Relaxed structures: YbNi4Cd

Biaxial strain was applied to YbNi4Cd in the (111) plane. Positive strain is tensile. The atoms and the rest of the lattice relaxed, so that the only stress is the imposed one.

YbNi4Cd (F-43m), relaxed in r2SCAN (our DFT code):
{"group": "F-43m", "cell": {"a": 6.93}, "sites": [["Cd", "4d", 0.25, 0.25, 0.75], ["Ni", "16e", 0.1243, 0.1243, 0.3757], ["Yb", "4a", 0, 0, 0]]}

YbNi4Cd (F-43m), relaxed in PBEsol (our DFT code):
{"group": "F-43m", "cell": {"a": 6.892}, "sites": [["Cd", "4c", 0.25, 0.25, 0.25], ["Ni", "16e", 0.1244, 0.1244, 0.6244], ["Yb", "4a", 0, 0, 0]]}

YbNi4Cd (F-43m), relaxed in rev-vdW-DF2 (VASP):
{"group": "F-43m", "cell": {"a": 6.917}, "sites": [["Cd", "4d", 0.25, 0.25, 0.75], ["Ni", "16e", 0.1248, 0.1248, 0.3752], ["Yb", "4a", 0, 0, 0]]}

YbNi4Cd (F-43m), relaxed in OFR2 (VASP):
{"group": "F-43m", "cell": {"a": 6.853}, "sites": [["Cd", "4c", 0.25, 0.25, 0.25], ["Ni", "16e", 0.1247, 0.1247, 0.6247], ["Yb", "4a", 0, 0, 0]]}

YbNi4Cd (F-43m), relaxed in r2SCAN+SOC (our DFT code):
{"group": "F-43m", "cell": {"a": 6.924}, "sites": [["Cd", "4d", 0.25, 0.25, 0.75], ["Ni", "16e", 0.1242, 0.1242, 0.3758], ["Yb", "4a", 0, 0, 0]]}

YbNi4Cd (F-43m), relaxed in HSE06 (our DFT code):
{"group": "F-43m", "cell": {"a": 6.988}, "sites": [["Cd", "4d", 0.25, 0.25, 0.75], ["Ni", "16e", 0.124, 0.124, 0.376], ["Yb", "4a", 0, 0, 0]]}

YbNi4Cd (F-43m), relaxed in HISS (our DFT code):
{"group": "F-43m", "cell": {"a": 6.967}, "sites": [["Cd", "4d", 0.25, 0.25, 0.75], ["Ni", "16e", 0.1239, 0.1239, 0.3761], ["Yb", "4a", 0, 0, 0]]}

YbNi4Cd (F-43m), -1% biaxial strain in the (111) plane, relaxed in r2SCAN (our DFT code):
{"group": "R3m", "cell": {"a": 4.851, "c": 12.093}, "sites": [["Cd", "3a", 0, 0, 0.2491], ["Ni", "3a", 0, 0, 0.6243], ["Ni", "9b", 0.0017, 0.5009, 0.1254], ["Yb", "3a", 0, 0, 0.0003]]}

YbNi4Cd (F-43m), -1% biaxial strain in the (111) plane, relaxed in PBEsol (our DFT code):
{"group": "R3m", "cell": {"a": 4.825, "c": 12.025}, "sites": [["Cd", "3a", 0, 0, 0.7509], ["Ni", "3a", 0, 0, 0.3755], ["Ni", "9b", 0.1674, 0.3347, 0.2079], ["Yb", "3a", 0, 0, 0.9997]]}

YbNi4Cd (F-43m), -1% biaxial strain in the (111) plane, relaxed in HSE06 (our DFT code):
{"group": "R3m", "cell": {"a": 4.892, "c": 12.204}, "sites": [["Cd", "3a", 0, 0, 0.249], ["Ni", "3a", 0, 0, 0.624], ["Ni", "9b", 0.0023, 0.5012, 0.1256], ["Yb", "3a", 0, 0, 0.0004]]}

YbNi4Cd (F-43m), -1% biaxial strain in the (111) plane, relaxed in HISS (our DFT code):
{"group": "R3m", "cell": {"a": 4.877, "c": 12.176}, "sites": [["Cd", "3a", 0, 0, 0.7511], ["Ni", "3a", 0, 0, 0.3761], ["Ni", "9b", 0.1679, 0.3358, 0.2077], ["Yb", "3a", 0, 0, 0.9996]]}

YbNi4Cd (F-43m), -2% biaxial strain in the (111) plane, relaxed in r2SCAN (our DFT code):
{"group": "R3m", "cell": {"a": 4.802, "c": 12.189}, "sites": [["Cd", "3a", 0, 0, 0.2481], ["Ni", "3a", 0, 0, 0.6243], ["Ni", "9b", 0.0015, 0.5008, 0.1257], ["Yb", "3a", 0, 0, 0.0006]]}

YbNi4Cd (F-43m), -2% biaxial strain in the (111) plane, relaxed in PBEsol (our DFT code):
{"group": "R3m", "cell": {"a": 4.776, "c": 12.12}, "sites": [["Cd", "3a", 0, 0, 0.7519], ["Ni", "3a", 0, 0, 0.3755], ["Ni", "9b", 0.1673, 0.3346, 0.2077], ["Yb", "3a", 0, 0, 0.9994]]}

YbNi4Cd (F-43m), -2% biaxial strain in the (111) plane, relaxed in HSE06 (our DFT code):
{"group": "R3m", "cell": {"a": 4.842, "c": 12.307}, "sites": [["Cd", "3a", 0, 0, 0.7521], ["Ni", "3a", 0, 0, 0.3761], ["Ni", "9b", 0.1677, 0.3354, 0.2075], ["Yb", "3a", 0, 0, 0.9993]]}

YbNi4Cd (F-43m), -2% biaxial strain in the (111) plane, relaxed in HISS (our DFT code):
{"group": "R3m", "cell": {"a": 4.828, "c": 12.282}, "sites": [["Cd", "3a", 0, 0, 0.2478], ["Ni", "3a", 0, 0, 0.6239], ["Ni", "9b", 0.0021, 0.5011, 0.1259], ["Yb", "3a", 0, 0, 0.0008]]}

YbNi4Cd (F-43m), -3% biaxial strain in the (111) plane, relaxed in r2SCAN (our DFT code) (doubtful: two programs disagree under PBEsol):
{"group": "R3m", "cell": {"a": 4.753, "c": 12.291}, "sites": [["Cd", "3a", 0, 0, 0.753], ["Ni", "3a", 0, 0, 0.3756], ["Ni", "9b", 0.1674, 0.3347, 0.2075], ["Yb", "3a", 0, 0, 0.999]]}

YbNi4Cd (F-43m), -3% biaxial strain in the (111) plane, relaxed in PBEsol (our DFT code) (doubtful: two programs disagree under PBEsol):
{"group": "R3m", "cell": {"a": 4.727, "c": 12.221}, "sites": [["Cd", "3a", 0, 0, 0.2471], ["Ni", "3a", 0, 0, 0.6245], ["Ni", "9b", 0.0011, 0.5006, 0.1258], ["Yb", "3a", 0, 0, 0.001]]}

YbNi4Cd (F-43m), -3% biaxial strain in the (111) plane, relaxed in rev-vdW-DF2 (VASP):
{"group": "R3m", "cell": {"a": 4.744, "c": 12.26}, "sites": [["Cd", "3a", 0, 0, 0.752], ["Ni", "3a", 0, 0, 0.3752], ["Ni", "9b", 0.1668, 0.3337, 0.208], ["Yb", "3a", 0, 0, 0.9989]]}

YbNi4Cd (F-43m), -3% biaxial strain in the (111) plane, relaxed in OFR2 (VASP):
{"group": "R3m", "cell": {"a": 4.7, "c": 12.145}, "sites": [["Cd", "3a", 0, 0, 0.7519], ["Ni", "3a", 0, 0, 0.3753], ["Ni", "9b", 0.1669, 0.3338, 0.208], ["Yb", "3a", 0, 0, 0.9989]]}

YbNi4Cd (F-43m), -3% biaxial strain in the (111) plane, relaxed in r2SCAN+SOC (our DFT code):
{"group": "R3m", "cell": {"a": 4.749, "c": 12.281}, "sites": [["Cd", "3a", 0, 0, 0.247], ["Ni", "3a", 0, 0, 0.6243], ["Ni", "9b", 0.0015, 0.5007, 0.1259], ["Yb", "3a", 0, 0, 0.001]]}

YbNi4Cd (F-43m), -3% biaxial strain in the (111) plane, relaxed in HSE06 (our DFT code):
{"group": "R3m", "cell": {"a": 4.793, "c": 12.414}, "sites": [["Cd", "3a", 0, 0, 0.2467], ["Ni", "3a", 0, 0, 0.6239], ["Ni", "9b", 0.0017, 0.5009, 0.1261], ["Yb", "3a", 0, 0, 0.0011]]}

YbNi4Cd (F-43m), -3% biaxial strain in the (111) plane, relaxed in HISS (our DFT code):
{"group": "R3m", "cell": {"a": 4.779, "c": 12.389}, "sites": [["Cd", "3a", 0, 0, 0.2466], ["Ni", "3a", 0, 0, 0.6239], ["Ni", "9b", 0.0018, 0.5009, 0.1261], ["Yb", "3a", 0, 0, 0.0011]]}

YbNi4Cd (F-43m), -3% biaxial strain in the (111) plane, other dimensions held, relaxed in r2SCAN (our DFT code):
{"group": "R3m", "cell": {"a": 4.753, "c": 12.002}, "sites": [["Cd", "3a", 0, 0, 0.7514], ["Ni", "3a", 0, 0, 0.3757], ["Ni", "9b", 0.1674, 0.3349, 0.2078], ["Yb", "3a", 0, 0, 0.9995]]}

YbNi4Cd (F-43m), -3% biaxial strain in the (111) plane, other dimensions held, relaxed in PBEsol (our DFT code):
{"group": "R3m", "cell": {"a": 4.727, "c": 11.937}, "sites": [["Cd", "3a", 0, 0, 0.2486], ["Ni", "3a", 0, 0, 0.6245], ["Ni", "9b", 0.0013, 0.5006, 0.1255], ["Yb", "3a", 0, 0, 0.0005]]}

YbNi4Cd (F-43m), -3% biaxial strain in the (111) plane, other dimensions held, relaxed in HSE06 (our DFT code):
{"group": "R3m", "cell": {"a": 4.793, "c": 12.103}, "sites": [["Cd", "3a", 0, 0, 0.2485], ["Ni", "3a", 0, 0, 0.624], ["Ni", "9b", 0.002, 0.501, 0.1256], ["Yb", "3a", 0, 0, 0.0006]]}

YbNi4Cd (F-43m), -3% biaxial strain in the (111) plane, other dimensions held, relaxed in HISS (our DFT code):
{"group": "R3m", "cell": {"a": 4.779, "c": 12.068}, "sites": [["Cd", "3a", 0, 0, 0.2485], ["Ni", "3a", 0, 0, 0.6239], ["Ni", "9b", 0.0021, 0.5011, 0.1256], ["Yb", "3a", 0, 0, 0.0006]]}
